Relaxed structures: In2S2Se

Sheets with different numbers of (0001) layers were taken from layered In2S2Se, stacked as in the bulk. Indices refer to the conventional cell of the ordered crystal (R-3m). Each sheet stands free in vacuum, and its atoms and in-plane lattice relaxed.

In2S2Se (R-3m), relaxed in rVV10 (our DFT code):
{"group": "R-3m", "cell": {"a": 3.936, "c": 27.002}, "sites": [["In", "6c", 0, 0, 0.0955], ["S", "6c", 0, 0, 0.283], ["Se", "3b", 0, 0, 0.5]]}

A sheet of In2S2Se (R-3m), 1 layer, relaxed in HSE06+D3 (VASP):
5
Lattice="3.8435 0 0 -1.9218 3.3286 0 0 0 19.281" pbc="T T F"
S -0.961 2.774 6.565
In 0.961 1.664 7.752
Se 2.883 0.555 9.641
In -0.961 2.774 11.529
S 0.961 1.664 12.716

A sheet of In2S2Se (R-3m), 1 layer, relaxed in rVV10 (our DFT code):
5
Lattice="3.918 0 0 -1.959 3.3931 0 0 0 19.281" pbc="T T F"
S -0.979 2.828 6.482
In 0.98 1.697 7.709
Se 2.939 0.566 9.641
In -0.98 2.828 11.572
S 0.98 1.697 12.799

A sheet of In2S2Se (R-3m), 1 layer, relaxed in r2SCAN+D3(BJ) (our DFT code):
5
Lattice="3.8477 0 0 -1.9238 3.3322 0 0 0 19.281" pbc="T T F"
S -0.962 2.777 6.553
In 0.962 1.666 7.755
Se 2.886 0.555 9.641
In -0.962 2.777 11.526
S 0.962 1.666 12.728

A sheet of In2S2Se (R-3m), 1 layer, relaxed in r2SCAN+D4 (VASP):
5
Lattice="3.8517 0 0 -1.9259 3.3357 0 0 0 19.281" pbc="T T F"
S -0.963 2.78 6.552
In 0.963 1.668 7.751
Se 2.889 0.556 9.641
In -0.963 2.78 11.53
S 0.963 1.668 12.729

A sheet of In2S2Se (R-3m), 2 layers, relaxed in HSE06+D3 (VASP) (doubtful: the cells may differ in a second way, such as a distortion that only some of them made, so their differences needn't come from the stated change):
10
Lattice="3.8816 -0.0287 0 -1.9657 3.3472 0 0 0 28.2837" pbc="T T F"
S -0.99 2.784 6.372
In 0.93 1.675 7.544
Se 2.52 0.757 9.477
In -0.959 2.766 11.403
S 0.945 1.667 12.576
S 2.92 0.526 15.708
In -1.024 2.803 16.881
Se 1.345 1.436 18.807
In 2.935 0.518 20.74
S -0.992 2.785 21.911

A sheet of In2S2Se (R-3m), 2 layers, relaxed in rVV10 (our DFT code) (doubtful: the cells may differ in a second way, such as a distortion that only some of them made, so their differences needn't come from the stated change):
10
Lattice="3.9565 -0.0258 0 -2.0006 3.4135 0 0 0 28.2837" pbc="T T F"
S -0.972 2.819 6.401
In 0.989 1.687 7.61
Se 2.622 0.745 9.585
In -0.956 2.81 11.545
S 0.985 1.69 12.76
S 2.957 0.551 15.523
In -1.059 2.87 16.738
Se 1.319 1.497 18.698
In 2.952 0.554 20.674
S -1.044 2.861 21.883

A sheet of In2S2Se (R-3m), 2 layers, relaxed in r2SCAN+D3(BJ) (our DFT code) (doubtful: the cells may differ in a second way, such as a distortion that only some of them made, so their differences needn't come from the stated change):
10
Lattice="3.8769 -0.0231 0 -1.9584 3.3459 0 0 0 28.2837" pbc="T T F"
S -1.002 2.794 6.463
In 0.923 1.682 7.653
Se 2.587 0.722 9.565
In -0.956 2.767 11.481
S 0.954 1.664 12.67
S 2.91 0.535 15.614
In -1.016 2.802 16.803
Se 1.277 1.478 18.718
In 2.94 0.518 20.63
S -0.969 2.775 21.821

A sheet of In2S2Se (R-3m), 2 layers, relaxed in r2SCAN+D4 (VASP) (doubtful: the cells may differ in a second way, such as a distortion that only some of them made, so their differences needn't come from the stated change):
10
Lattice="3.8828 -0.0255 0 -1.9635 3.3499 0 0 0 28.2837" pbc="T T F"
S -1.001 2.794 6.416
In 0.927 1.681 7.603
Se 2.584 0.725 9.521
In -0.944 2.762 11.446
S 0.965 1.659 12.634
S 2.903 0.54 15.65
In -1.034 2.813 16.838
Se 1.285 1.475 18.763
In 2.941 0.518 20.68
S -0.978 2.781 21.868
